Crystal record: BaHfF6 (R-3m)

This crystal was derived from BaSnF6 (R-3m) by replacing Sn by Hf.

We optimised the atoms and lattice with plane-wave r2SCAN in our DFT code, keeping the symmetry. We then ran the hybrid HSE06 (VASP) and RPA@r2SCAN (VASP) on the result. For comparison we relaxed it with PBEsol (our DFT code).

Computing times, on virtual CPUs of a shared AMD EPYC server
Method | k-points | One run
r2SCAN (our DFT code) | 6×6×6 | 38 s on 1 CPU
PBEsol (our DFT code) | 6×6×6 | 22 s on 1 CPU
r2SCAN+D3(BJ)-ATM (our DFT code) | 6×6×6 | 24 s on 1 CPU
HSE06 (VASP) | 3×3×3 | not given
DD-r2SCANH (VASP) | 3×3×3 | not given
RPA@r2SCAN (VASP) | n/a | not given
HSE06+BSE (VASP) | 4×4×4 | not given
One run is the wall time to compute the 8-atom cell from scratch, at fixed geometry with those k-points, plus any analysis of its bands, orbitals and charges, which differs between methods. One run of DD-r2SCANH (VASP) leaves out the run for its permittivity. The time of a method with +BSE in its name includes its semilocal bands and screening, but not the run whose gap it borrows. The RPA's time for a cell covers about twenty starts of its program, on the primitive cell and several k-meshes, which count as one run.

The RPA's numerical error is about 5 meV per atom in a crystal with a clear gap and 15 in one without, or at times three times that, so it doesn't resolve smaller differences.

The crystal is trigonal (R-3m). Its primitive cell in fractional coordinates:
a, b, c = 5.022, 5.022, 5.022 Å; α, β, γ = 97.23°, 97.23°, 97.23°
F 0.7847 0.4234 0.7847
F 0.2153 0.5766 0.2153
F 0.7847 0.7847 0.4234
F 0.2153 0.2153 0.5766
F 0.4234 0.7847 0.7847
F 0.5766 0.2153 0.2153
Hf 0.5 0.5 0.5
Ba 0 0 0

Hf has 6 F at 2.00 Å.

Property | Method and value
Band gap (eV) | r2SCAN gives 7.83, HSE06 gives 9.25, PBEsol gives 7.01
Formation energy (eV/atom) | r2SCAN gives −4.156, PBEsol gives −3.847, RPA@r2SCAN gives −4.051
Volume per atom (Å³) | r2SCAN gives 15.42, PBEsol gives 15.25
Mean static permittivity | r2SCAN gives 11.3, PBEsol gives 14.9
Bulk modulus (GPa) | PBEsol gives 54
Harmonic-mean electron mass (m_e) | r2SCAN gives 0.966, PBEsol gives 0.797

In r2SCAN the gap is direct; the valence edge is mainly F p. The hybrid DD-r2SCANH in the program VASP disagrees on the band gap, giving 12.39 eV. Excitons were added by the Bethe-Salpeter equation (HSE06+BSE, in VASP), on PBEsol bands moved rigidly to the gap of HSE06. In tests, such excitons' binding energies lay up to 35% above those of published calculations. The ions are held still. In a polar crystal their screening weakens the real binding, at times severalfold if it is well under 1 eV. The equation's k-mesh and limited bands can put its refractive index 5% off, or 10% near the absorption edge. HSE06's gap is often 1 to 3 eV too narrow in a wide-gap crystal, and about 1 eV in a thin film, which puts the excitons too low by as much, and an index up to 15% too high. In HSE06+BSE, the lowest direct exciton's binding energy is 2.57 eV, the lowest bright exciton's energy is 7.15 eV and the mean refractive index at 589 nm is 1.61. The binding energy counts from the smallest direct gap, and that exciton is dark or weak.

At 0 K, r2SCAN finds it unstable, with imaginary vibration at the zone centre (down to 58i cm⁻¹).